Monoclinic SnTa2S4Se2 from first principles

This crystal was built from PtNb2S4Se2 (C2/m) by replacing Nb by Ta, then replacing Pt by Sn.

r2SCAN+D3(BJ): meta-GGA DFT, gave the structure
HSE06+D3(BJ): hybrid DFT, relaxed for itself
rVV10: plane-wave DFT, relaxed for itself
HISS: hybrid DFT, at the r2SCAN+D3(BJ) geometry

Computing times, on virtual CPUs of a shared AMD EPYC server
Method | k-points | One run
r2SCAN+D3(BJ) | 9×9×9 | 2.4 min on 2 CPUs
rVV10 | 9×9×9 | 80 s on 2 CPUs
r2SCAN | 9×9×9 | 2.9 min on 4 CPUs
HISS | 9×9×9 | 85 s on 16 CPUs
HSE06+D3(BJ) | 9×9×9 | 66 s on 16 CPUs
One run is the wall time to compute the 9-atom cell from scratch, at fixed geometry with those k-points, plus any analysis of its bands, orbitals and charges, which differs between methods.

The formation energy's elemental references include the S8 molecule. HSE06+D3(BJ): In tests on layered crystals, this functional made a layer's own lattice about 1% too small, and put the layers about 3% too close. HSE06+D3(BJ) tends to make a metal's bands too wide and its moments too large, so a GGA is often nearer to measurement. HISS tends to make a metal's bands too wide and its moments too large, so a GGA is often nearer to measurement. HISS is a doubly range-separated hybrid on PBE, with exact exchange only at middle range. The density of states is a broadened average over interpolated bands, and can be 20% or more from the value at the Fermi level itself.

The crystal is monoclinic (C2/m). Its primitive cell in fractional coordinates:
a, b, c = 3.259, 6.305, 10.362 Å; α, β, γ = 72.56°, 99.05°, 104.98°
S 0.7686 0.6853 0.8518
S 0.2314 0.3147 0.1482
S 0.6645 0.7828 0.5462
S 0.3355 0.2172 0.4538
Se 0.9781 0.2334 0.7227
Se 0.0219 0.7666 0.2773
Ta 0.6978 0.0852 0.3104
Ta 0.3022 0.9148 0.6896
Sn 0 0 0

At 0 K, r2SCAN+D3(BJ) finds no imaginary vibration at the zone centre.

Property | r2SCAN+D3(BJ) | HSE06+D3(BJ) | rVV10 | HISS
Formation energy (eV/atom) | −0.882 | −0.884 | −0.783 | n/a
Volume per atom (Å³) | 21.72 | 20.11 | 22.62 | n/a
Bulk modulus (GPa) | n/a | n/a | 40 | n/a
Density of states at E_F (states/eV per atom) | 0.17 | 0.13 | 0.24 | 0.11
Shear modulus (GPa) | n/a | n/a | 22 | n/a
Highest phonon at Γ (cm⁻¹) | 374 | n/a | 353 | n/a

It has no band gap in r2SCAN+D3(BJ), and the states at the Fermi level are mainly Ta d, Se p and S p. It has none in HISS or HSE06+D3(BJ) either.